Tetragonal BaFe2PSb from first principles

This crystal was built from BaFe2PAs (I4mm; itself made from BaFe2As2 by substitution) by replacing As by Sb.

Structure relaxed by PBEsol in the program VASP. Also run on that structure: MS2 (GPAW). Relaxed separately: the machine-learned potential MACE-MPA-0.

Computing times, on virtual CPUs of a shared server
Method | k-points | One run
PBEsol (VASP) | 10×10×10 | not given
MS2 (GPAW) | 10×10×10 | 11 min on 4 CPUs
MACE-MPA-0 | n/a | under 1 s on 1 CPU
One run is the wall time to compute the 5-atom cell from scratch, at fixed geometry with those k-points, plus any analysis of its bands, orbitals and charges, which differs between methods.

The density of states is a broadened average over interpolated bands, and can be 20% or more from the value at the Fermi level itself. The properties listed below are for a state with no moment on Fe. The formation energy's elemental references include orthorhombic P.

The crystal is tetragonal (I4mm). Its primitive cell in extended XYZ format, in Å:
5
Lattice="0 -3.9114 0 -3.9114 0 0 1.9557 -1.9557 -6.5188" pbc="T T T"
P -1.956 -1.956 -2.113
Fe -1.956 -3.911 -3.061
Fe 0 -1.956 -3.061
Sb 0 -3.911 -4.576
Ba 0 -3.911 -0.226

Method | Formation energy (eV/atom) | Volume per atom (Å³) | Bulk modulus (GPa) | Density of states at E_F (states/eV per atom)
PBEsol | −0.562 | 19.95 | n/a | 0.69
MACE-MPA-0 | −0.496 | 20.32 | 95 | n/a
MS2 | n/a | n/a | n/a | 0.57

It has no band gap in PBEsol, and the states at the Fermi level are mainly Fe d.

At 0 K, MACE-MPA-0 finds no imaginary vibration in a supercell of 20 atoms.